Relaxed structures: TiWO5

In TiWO5, every Ti atom was replaced by V, Sn or Hf. Each began in the structure of TiWO5, and the atoms and the lattice relaxed within its symmetry.

SnWO5 (Pmc21), held on the lattice of TiWO5, relaxed in PBEsol (VASP):
{"group": "Pmc2_1", "cell": {"a": 3.448, "b": 5.476, "c": 11.836}, "sites": [["O", "2a", 0, 0.057, 0.8914], ["O", "2a", 0, 0.4158, 0.096], ["O", "2b", 0.5, 0.1562, 0.738], ["O", "2b", 0.5, 0.2043, 0.5003], ["O", "2b", 0.5, 0.3365, 0.2813], ["Sn", "2b", 0.5, 0.4354, 0.6334], ["W", "2b", 0.5, 0.0626, 0.3597]]}
